Relaxed structures: Cd7ZnS8

In Cd7ZnS8, one Cd atom in 14 (site 3 of 4) was replaced by Hg or Tl. All runs used one cell of 32 atoms, in which the atoms and the lattice relaxed.

Cd7ZnS8 (Imm2), relaxed in r2SCAN:
{"group": "Imm2", "cell": {"a": 7.724, "b": 10.75, "c": 7.738}, "sites": [["Cd", "2a", 0, 0, 0.1315], ["Cd", "2a", 0, 0, 0.6273], ["Cd", "2b", 0, 0.5, 0.1162], ["Cd", "8e", 0.2483, 0.2526, 0.8752], ["S", "4c", 0.2372, 0, 0.3913], ["S", "4c", 0.2436, 0, 0.8765], ["S", "4d", 0, 0.2519, 0.1285], ["S", "4d", 0, 0.2827, 0.6276], ["Zn", "2b", 0, 0.5, 0.5766]]}

Cd7ZnS8 (Imm2), relaxed in PBEsol:
{"group": "Imm2", "cell": {"a": 7.634, "b": 10.669, "c": 7.636}, "sites": [["Cd", "2a", 0, 0, 0.1301], ["Cd", "2a", 0, 0, 0.6262], ["Cd", "2b", 0, 0.5, 0.118], ["Cd", "8e", 0.2486, 0.252, 0.8754], ["S", "4c", 0.2378, 0, 0.3866], ["S", "4c", 0.2422, 0, 0.8772], ["S", "4d", 0, 0.2549, 0.1282], ["S", "4d", 0, 0.2818, 0.6271], ["Zn", "2b", 0, 0.5, 0.586]]}

Cd7ZnS8 (Imm2), relaxed in r2SCAN+D3(BJ)-ATM:
{"group": "Imm2", "cell": {"a": 7.68, "b": 10.716, "c": 7.693}, "sites": [["Cd", "2a", 0, 0, 0.1306], ["Cd", "2a", 0, 0, 0.6264], ["Cd", "2b", 0, 0.5, 0.1183], ["Cd", "8e", 0.2485, 0.2523, 0.8754], ["S", "4c", 0.2394, 0, 0.3893], ["S", "4c", 0.245, 0, 0.8754], ["S", "4d", 0, 0.2507, 0.128], ["S", "4d", 0, 0.2813, 0.6273], ["Zn", "2b", 0, 0.5, 0.5828]]}

Cd7ZnS8 (Imm2), relaxed in HSE06:
{"group": "Imm2", "cell": {"a": 7.728, "b": 10.757, "c": 7.747}, "sites": [["Cd", "2a", 0, 0, 0.1313], ["Cd", "2a", 0, 0, 0.6271], ["Cd", "2b", 0, 0.5, 0.115], ["Cd", "8e", 0.2482, 0.2527, 0.8749], ["S", "4c", 0.2367, 0, 0.3931], ["S", "4c", 0.2432, 0, 0.8758], ["S", "4d", 0, 0.2511, 0.1288], ["S", "4d", 0, 0.2828, 0.6281], ["Zn", "2b", 0, 0.5, 0.5753]]}

Hg substituting for Cd (site 3 of 4) in Cd7ZnS8 (Imm2), 1 in 14, relaxed in r2SCAN:
32
Lattice="7.7947 0 0 0 0 -7.7658 0 10.6994 0" pbc="T T T"
S 1.834 0 -6.888
S 5.961 0 -6.888
S 2.095 5.35 -6.911
S 5.7 5.35 -6.911
Cd 1.928 2.696 -6.794
Cd 5.866 2.696 -6.794
Cd 1.928 8.003 -6.794
Cd 5.866 8.003 -6.794
Cd 0 0 -4.906
S 3.897 2.565 -4.902
S 0 3.03 -4.876
Cd 3.897 5.35 -4.913
S 0 7.669 -4.876
S 3.897 8.134 -4.902
Hg 3.897 0 -4.686
Zn 0 5.35 -4.418
S 1.771 0 -3.027
S 6.024 0 -3.027
S 2.044 5.35 -2.972
S 5.751 5.35 -2.972
Cd 1.958 2.644 -2.901
Cd 5.837 2.644 -2.901
Cd 1.958 8.055 -2.901
Cd 5.837 8.055 -2.901
Cd 0 0 -1.034
S 3.897 2.32 -1.007
S 0 2.782 -1.005
Cd 3.897 5.35 -1.001
S 0 7.917 -1.005
S 3.897 8.379 -1.007
Cd 0 5.35 -0.835
Zn 3.897 0 -0.504

Hg substituting for Cd (site 3 of 4) in Cd7ZnS8 (Imm2), 1 in 14, relaxed in PBEsol:
32
Lattice="7.6804 0 0 0 0 -7.6581 0 10.6411 0" pbc="T T T"
S 1.813 0 -6.774
S 5.867 0 -6.774
S 2.043 5.321 -6.786
S 5.638 5.321 -6.786
Cd 1.902 2.681 -6.705
Cd 5.778 2.681 -6.705
Cd 1.902 7.961 -6.705
Cd 5.778 7.961 -6.705
Cd 0 0 -4.817
S 3.84 2.555 -4.827
S 0 3.004 -4.799
Cd 3.84 5.321 -4.833
S 0 7.637 -4.799
S 3.84 8.086 -4.827
Hg 3.84 0 -4.684
Zn 0 5.321 -4.428
S 1.77 0 -2.955
S 5.91 0 -2.955
Cd 1.929 2.635 -2.867
Cd 5.752 2.635 -2.867
S 2.008 5.321 -2.915
S 5.672 5.321 -2.915
Cd 1.929 8.006 -2.867
Cd 5.752 8.006 -2.867
Cd 0 0 -1.011
S 3.84 2.316 -0.985
S 0 2.765 -0.984
Cd 3.84 5.321 -0.97
S 0 7.876 -0.984
S 3.84 8.326 -0.985
Cd 0 5.321 -0.87
Zn 3.84 0 -0.575

Hg substituting for Cd (site 3 of 4) in Cd7ZnS8 (Imm2), 1 in 14, relaxed in HSE06:
32
Lattice="7.8225 0 0 0 0 -7.7834 0 10.69 0" pbc="T T T"
S 1.819 0 -6.93
S 6.004 0 -6.93
S 2.129 5.345 -6.937
S 5.694 5.345 -6.937
Cd 1.935 2.691 -6.799
Cd 5.888 2.691 -6.799
Cd 1.935 7.999 -6.799
Cd 5.888 7.999 -6.799
Cd 0 0 -4.93
S 3.911 2.521 -4.929
S 0 3.03 -4.896
Cd 3.911 5.345 -4.923
S 0 7.66 -4.896
S 3.911 8.169 -4.929
Hg 3.911 0 -4.646
Zn 0 5.345 -4.385
S 1.755 0 -3.052
S 6.068 0 -3.052
S 2.075 5.345 -3.002
S 5.747 5.345 -3.002
Cd 1.962 2.641 -2.895
Cd 5.86 2.641 -2.895
Cd 1.962 8.049 -2.895
Cd 5.86 8.049 -2.895
Cd 0 0 -1.046
S 3.911 2.318 -1.025
S 0 2.808 -1.015
Cd 3.911 5.345 -1.013
S 0 7.882 -1.015
S 3.911 8.372 -1.025
Cd 0 5.345 -0.765
Zn 3.911 0 -0.475

Tl substituting for Cd (site 3 of 4) in Cd7ZnS8 (Imm2), 1 in 14, relaxed in r2SCAN:
32
Lattice="7.7569 0 0 0 0 -7.765 0 10.8061 0" pbc="T T T"
S 2.032 5.403 -6.951
S 5.725 5.403 -6.951
S 1.845 0 -6.844
S 5.912 0 -6.844
Cd 1.919 2.747 -6.801
Cd 5.838 2.747 -6.801
Cd 1.919 8.059 -6.801
Cd 5.838 8.059 -6.801
Cd 0 0 -4.891
S 3.878 2.801 -4.879
S 0 3.06 -4.871
Cd 3.878 5.403 -4.912
S 0 7.746 -4.871
S 3.878 8.005 -4.879
Tl 3.878 0 -4.774
Zn 0 5.403 -4.447
S 1.772 0 -3.004
S 5.985 0 -3.004
Cd 1.943 2.687 -2.904
Cd 5.814 2.687 -2.904
S 1.973 5.403 -2.907
S 5.784 5.403 -2.907
Cd 1.943 8.119 -2.904
Cd 5.814 8.119 -2.904
Cd 0 0 -1.011
S 3.878 2.321 -0.997
S 0 2.733 -0.995
Cd 3.878 5.403 -0.991
S 0 8.074 -0.995
S 3.878 8.485 -0.997
Cd 0 5.403 -0.914
Zn 3.878 0 -0.582

Tl substituting for Cd (site 3 of 4) in Cd7ZnS8 (Imm2), 1 in 14, relaxed in PBEsol:
32
Lattice="7.6561 0 0 0 0 -7.6627 0 10.7242 0" pbc="T T T"
S 1.99 5.362 -6.829
S 5.666 5.362 -6.829
S 1.834 0 -6.735
S 5.822 0 -6.735
Cd 1.898 2.719 -6.714
Cd 5.758 2.719 -6.714
Cd 1.898 8.005 -6.714
Cd 5.758 8.005 -6.714
Cd 0 0 -4.817
S 3.828 2.76 -4.812
S 0 3.025 -4.803
Cd 3.828 5.362 -4.835
S 0 7.699 -4.803
S 3.828 7.964 -4.812
Tl 3.828 0 -4.726
Zn 0 5.362 -4.467
S 1.77 0 -2.949
S 5.886 0 -2.949
Cd 1.914 2.674 -2.869
Cd 5.742 2.674 -2.869
S 1.948 5.362 -2.865
S 5.708 5.362 -2.865
Cd 1.914 8.05 -2.869
Cd 5.742 8.05 -2.869
Cd 0 0 -0.984
S 3.828 2.313 -0.984
S 0 2.7 -0.975
Cd 3.828 5.362 -0.967
S 0 8.024 -0.975
S 3.828 8.411 -0.984
Cd 0 5.362 -0.918
Zn 3.828 0 -0.652

Tl substituting for Cd (site 3 of 4) in Cd7ZnS8 (Imm2), 1 in 14, relaxed in r2SCAN+D3(BJ)-ATM:
32
Lattice="7.7158 0 0 0 0 -7.7208 0 10.771 0" pbc="T T T"
S 2.011 5.385 -6.893
S 5.705 5.385 -6.893
S 1.841 0 -6.802
S 5.875 0 -6.802
Cd 1.91 2.735 -6.765
Cd 5.806 2.735 -6.765
Cd 1.91 8.036 -6.765
Cd 5.806 8.036 -6.765
Cd 0 0 -4.855
Cd 3.858 5.385 -4.879
Tl 3.858 0 -4.756
S 3.858 2.787 -4.848
S 0 3.036 -4.844
S 0 7.735 -4.844
S 3.858 7.984 -4.848
Zn 0 5.385 -4.461
S 1.777 0 -2.97
S 5.939 0 -2.97
Cd 1.932 2.681 -2.89
Cd 5.784 2.681 -2.89
S 1.959 5.385 -2.89
S 5.757 5.385 -2.89
Cd 1.932 8.09 -2.89
Cd 5.784 8.09 -2.89
Cd 0 0 -1
S 3.858 2.327 -0.989
S 0 2.722 -0.988
Cd 3.858 5.385 -0.98
S 0 8.049 -0.988
S 3.858 8.444 -0.989
Cd 0 5.385 -0.917
Zn 3.858 0 -0.616

Tl substituting for Cd (site 3 of 4) in Cd7ZnS8 (Imm2), 1 in 14, relaxed in HSE06:
32
Lattice="7.7608 0 0 0 0 -7.7777 0 10.8098 0" pbc="T T T"
S 2.036 5.405 -6.976
S 5.724 5.405 -6.976
S 1.842 0 -6.85
S 5.919 0 -6.85
Cd 1.918 2.753 -6.806
Cd 5.843 2.753 -6.806
Cd 1.918 8.057 -6.806
Cd 5.843 8.057 -6.806
Cd 0 0 -4.907
S 3.88 2.803 -4.894
S 0 3.062 -4.881
Cd 3.88 5.405 -4.918
S 0 7.748 -4.881
S 3.88 8.007 -4.894
Tl 3.88 0 -4.767
Zn 0 5.405 -4.442
S 1.762 0 -3.033
S 5.999 0 -3.033
Cd 1.943 2.688 -2.903
Cd 5.818 2.688 -2.903
S 1.978 5.405 -2.908
S 5.783 5.405 -2.908
Cd 1.943 8.122 -2.903
Cd 5.818 8.122 -2.903
Cd 0 0 -1.015
S 3.88 2.32 -1.009
S 0 2.734 -0.997
Cd 3.88 5.405 -0.989
S 0 8.076 -0.997
S 3.88 8.49 -1.009
Cd 0 5.405 -0.91
Zn 3.88 0 -0.562
